Relaxed structures: ZrPtGa

In ZrPtGa, a fraction x of the Ga atoms was replaced by Al. Every composition used one cell of 9 atoms with 3 of these sites, and the atoms and the lattice relaxed.

ZrPtGa (P-62m), unstable to distortion according to a learned potential, relaxed in PBEsol (Quantum ESPRESSO):
{"group": "P-62m", "cell": {"a": 7.099, "c": 3.551}, "sites": [["Ga", "3g", 0, 0.7345, 0.5], ["Pt", "1a", 0, 0, 0], ["Pt", "2d", "1/3", "2/3", 0.5], ["Zr", "3f", 0, 0.3963, 0]]}

Zr3Pt3AlGa2 (Amm2), unstable to distortion according to a learned potential, relaxed in r2SCAN (GPAW):
{"group": "Amm2", "cell": {"a": 3.619, "b": 12.398, "c": 7.086}, "sites": [["Al", "2b", 0.5, 0, 0.7428], ["Ga", "4e", 0.5, 0.1326, 0.1291], ["Pt", "2a", 0, 0, 0.9969], ["Pt", "4e", 0.5, 0.1639, 0.5034], ["Zr", "2a", 0, 0, 0.3958], ["Zr", "4d", 0, 0.2002, 0.7997]]}

Zr3Pt3Al2Ga (Amm2), unstable to distortion according to a learned potential, relaxed in r2SCAN (GPAW) (doubtful: it relaxed to a cell whose proportions differ from the given one's by over 8%):
{"group": "Amm2", "cell": {"a": 3.895, "b": 11.866, "c": 6.902}, "sites": [["Al", "4e", 0.5, 0.1238, 0.126], ["Ga", "2b", 0.5, 0, 0.7457], ["Pt", "2a", 0, 0, 0.0049], ["Pt", "4e", 0.5, 0.1691, 0.4963], ["Zr", "2a", 0, 0, 0.4148], ["Zr", "4d", 0, 0.205, 0.795]]}

ZrPtAl (P-62m), unstable to distortion according to a learned potential, relaxed in PBEsol (Quantum ESPRESSO):
{"group": "P-62m", "cell": {"a": 6.815, "c": 3.897}, "sites": [["Al", "3g", 0, 0.7507, 0.5], ["Pt", "1a", 0, 0, 0], ["Pt", "2d", "1/3", "2/3", 0.5], ["Zr", "3f", 0, 0.413, 0]]}

ZrPtAl (P-62m), unstable to distortion according to a learned potential, relaxed in r2SCAN (GPAW):
{"group": "P-62m", "cell": {"a": 6.804, "c": 3.984}, "sites": [["Al", "3g", 0, 0.7527, 0.5], ["Pt", "1a", 0, 0, 0], ["Pt", "2d", "1/3", "2/3", 0.5], ["Zr", "3f", 0, 0.415, 0]]}
